Crystal record: FeCoB2 (Cc)

FeCoB2 was built from FeCoB2 (P21/m; itself made from FeB by substitution) by rearranging the Fe and Co atoms into a pattern of space group Cc.

The DFT code relaxed the cell in PBE, with the DFT code's soft PAW datasets, plane waves to 420 eV, Gaussian smearing of 0.1 eV. That geometry also served for r2SCAN. A copy was also relaxed with the machine-learned potential MACE-MPA-0.

Computing times, on virtual CPUs of a shared Intel Xeon (Granite Rapids) server
Method | k-points | One run
PBE | 8×8×8 | 2.1 min on 16 CPUs
r2SCAN | 8×8×8 | 5 min on 12 CPUs
MACE-MPA-0 | n/a | 1.2 s on 1 CPU
One run is the wall time to compute the 16-atom cell from scratch, at fixed geometry with those k-points, plus any analysis of its bands, orbitals and charges, which differs between methods.

The spins were started parallel, and another order may lie lower.

Property | Method and value
Formation energy (eV/atom) | PBE gives −0.361, MACE-MPA-0 gives −0.370
Spin moment per atom (μB) | PBE gives 0.25, r2SCAN gives 0.29
Volume per atom (Å³) | PBE gives 7.83, MACE-MPA-0 gives 7.75
Bulk modulus (GPa) | MACE-MPA-0 gives 260

It has no band gap in PBE, and the states at the Fermi level are mainly Fe d and Co d.

A sample of this composition has been made, with a cell that fits Pnma (Abeysinghe et al., 2023).

At 0 K, MACE-MPA-0 finds no imaginary vibration in a supercell of 64 atoms. In PBE another ordering, of space group Pmc21, lies 11 meV/atom lower.

data_FeCoB2
_symmetry_space_group_name_H-M 'Cc'
_symmetry_Int_Tables_number 9
_cell_length_a 6.111
_cell_length_b 10.426
_cell_length_c 4.98
_cell_angle_alpha 90
_cell_angle_beta 127.82
_cell_angle_gamma 90
loop_
_atom_site_label
_atom_site_fract_x
_atom_site_fract_y
_atom_site_fract_z
B1 0.3115 0.1081 0.6194
B2 0.3113 0.3921 0.1214
B3 0.4385 0.143 0.3761
B4 0.4404 0.6421 0.3775
Fe1 0.0606 0.5372 0.1221
Co1 0.0626 0.0351 0.1231
Fe2 0.1884 0.2146 0.872
Co2 0.1897 0.2863 0.375